Relaxed structures: KHoS2

Films of KHoS2 with (11-20) faces were cut to different thicknesses. Each has the bulk's composition, and bare surfaces. The in-plane lattice was held at the bulk's, and all atoms relaxed.

KHoS2 (R-3m), spin-polarized, not the ground state, relaxed in PBEsol:
{"group": "R-3m", "cell": {"a": 3.989, "c": 21.649}, "sites": [["Ho", "3b", 0, 0, 0.5], ["K", "3a", 0, 0, 0], ["S", "6c", 0, 0, 0.2337]]}

KHoS2 (R-3m), spin-polarized, not the ground state, relaxed in r2SCAN:
{"group": "R-3m", "cell": {"a": 4.028, "c": 21.889}, "sites": [["Ho", "3b", 0, 0, 0.5], ["K", "3a", 0, 0, 0], ["S", "6c", 0, 0, 0.2338]]}

The (11-20) surface of KHoS2 (R-3m), 4.0 Å film, spin-polarized, not the ground state, relaxed in PBEsol:
8
Lattice="7.5749 0.0003 0 -2.1006 6.5816 0 0 0 14.9943" pbc="T T F"
K -1.05 3.291 6.341
S 1.719 1.424 6.443
S 3.755 5.158 6.443
Ho 3.787 0 7.139
Ho 2.737 3.291 7.855
S 4.806 1.867 8.552
S 0.669 4.715 8.552
K 0 0 8.653

The (11-20) surface of KHoS2 (R-3m), 4.0 Å film, spin-polarized, not the ground state, relaxed in r2SCAN:
8
Lattice="7.6577 0.0028 0 -2.1213 6.6465 0 0 0 14.9943" pbc="T T F"
K -1.061 3.323 6.319
S 1.756 1.421 6.426
S 3.78 5.228 6.426
Ho 3.829 0.001 7.174
Ho 2.768 3.325 7.82
S 4.841 1.905 8.569
S 0.695 4.744 8.569
K 0 0 8.675

The (11-20) surface of KHoS2 (R-3m), 6.0 Å film, spin-polarized, not the ground state, relaxed in PBEsol:
12
Lattice="7.5749 0.0003 0 -2.1006 6.5816 0 0 0 16.9886" pbc="T T F"
K -1.05 3.291 6.297
S 1.84 1.652 6.49
S 3.634 4.93 6.49
Ho 3.787 0 6.761
K 0 0 8.494
S 4.933 1.629 8.494
Ho 2.737 3.291 8.494
S 0.542 4.953 8.494
Ho 3.787 0 10.228
S 1.84 1.652 10.499
S 3.634 4.93 10.499
K -1.05 3.291 10.691
